Relaxed structures: Ti3RhPt2

Films of Ti3RhPt2 were cut with (110) or (101) faces. Each has the bulk's composition, and bare surfaces. Indices refer to the conventional cell of the ordered crystal (P4/mmm). On the tetragonal axes of the simpler crystal in which Rh and Pt aren't told apart, (110) is of the type {110} and (101) is of the type {301}. The in-plane lattice was held at the bulk's, and all atoms relaxed.

The (110) surface of Ti3RhPt2 (P4/mmm), 8.0 Å film, relaxed in r2SCAN:
24
Lattice="11.2089 0 0 0 4.0203 0 0 0 18.974" pbc="T T F"
Ti 3.592 2.01 6.221
Ti 7.617 2.01 6.221
Ti 0 2.01 6.368
Pt 1.904 0 6.592
Rh 5.604 0 6.586
Pt 9.304 0 6.592
Ti 3.893 0 8.385
Ti 7.316 0 8.385
Ti 0 0 8.502
Pt 2.009 2.01 8.496
Rh 5.604 2.01 8.49
Pt 9.2 2.01 8.496
Pt 2.009 0 10.478
Rh 5.604 0 10.484
Pt 9.2 0 10.478
Ti 0 2.01 10.472
Ti 3.893 2.01 10.589
Ti 7.316 2.01 10.589
Pt 1.904 2.01 12.382
Rh 5.604 2.01 12.388
Pt 9.304 2.01 12.382
Ti 0 0 12.606
Ti 3.592 0 12.753
Ti 7.617 0 12.753

The (110) surface of Ti3RhPt2 (P4/mmm), 8.0 Å film, relaxed in PBEsol:
24
Lattice="11.1925 0 0 0 3.9827 0 0 0 18.974" pbc="T T F"
Ti 3.781 1.991 6.322
Ti 7.411 1.991 6.322
Ti 0 1.991 6.413
Rh 5.596 0 6.547
Pt 1.914 0 6.624
Pt 9.279 0 6.624
Ti 3.847 0 8.439
Ti 7.345 0 8.439
Ti 0 0 8.489
Pt 1.949 1.991 8.51
Rh 5.596 1.991 8.466
Pt 9.243 1.991 8.51
Pt 1.949 0 10.464
Rh 5.596 0 10.508
Pt 9.243 0 10.464
Ti 0 1.991 10.485
Ti 3.847 1.991 10.535
Ti 7.345 1.991 10.535
Pt 1.914 1.991 12.35
Rh 5.596 1.991 12.427
Pt 9.279 1.991 12.35
Ti 0 0 12.561
Ti 3.781 0 12.652
Ti 7.411 0 12.652

The (101) surface of Ti3RhPt2 (P4/mmm), 10.9 Å film, relaxed in r2SCAN:
24
Lattice="11.5637 0 0 0 2.8428 0 0 0 23.0612" pbc="T T F"
Pt 1.667 1.421 6.23
Ti 7.291 0 6.74
Rh 5.19 1.421 7.409
Ti 11.38 0 7.48
Ti 3.007 0 8.017
Pt 9.085 1.421 8.119
Ti 6.545 0 9.099
Pt 1.141 1.421 9.507
Ti 10.39 0 10.126
Rh 4.087 1.421 10.052
Pt 8.13 1.421 10.881
Ti 2.387 0 11.468
Ti 5.735 0 11.593
Pt 11.556 1.421 12.181
Ti 9.295 0 12.935
Rh 4.034 1.421 13.009
Pt 6.981 1.421 13.554
Ti 1.577 0 13.963
Pt 10.6 1.421 14.942
Ti 5.114 0 15.044
Ti 8.306 0 15.581
Rh 2.931 1.421 15.652
Ti 0.83 0 16.321
Pt 6.454 1.421 16.831

The (101) surface of Ti3RhPt2 (P4/mmm), 10.9 Å film, relaxed in PBEsol:
24
Lattice="11.5414 0 0 0 2.8162 0 0 0 23.0612" pbc="T T F"
Pt 1.598 1.408 6.269
Ti 7.248 0 6.748
Rh 5.15 1.408 7.421
Ti 11.308 0 7.544
Ti 2.956 0 8.027
Pt 9.004 1.408 8.171
Ti 6.494 0 9.118
Pt 1.116 1.408 9.525
Rh 4.078 1.408 10.043
Ti 10.348 0 10.162
Pt 8.075 1.408 10.879
Ti 2.394 0 11.459
Ti 5.712 0 11.603
Pt 0.031 1.408 12.182
Ti 9.299 0 12.9
Rh 4.028 1.408 13.018
Pt 6.99 1.408 13.536
Ti 1.612 0 13.943
Pt 10.643 1.408 14.89
Ti 5.15 0 15.034
Ti 8.339 0 15.517
Rh 2.956 1.408 15.64
Ti 0.858 0 16.314
Pt 6.508 1.408 16.792
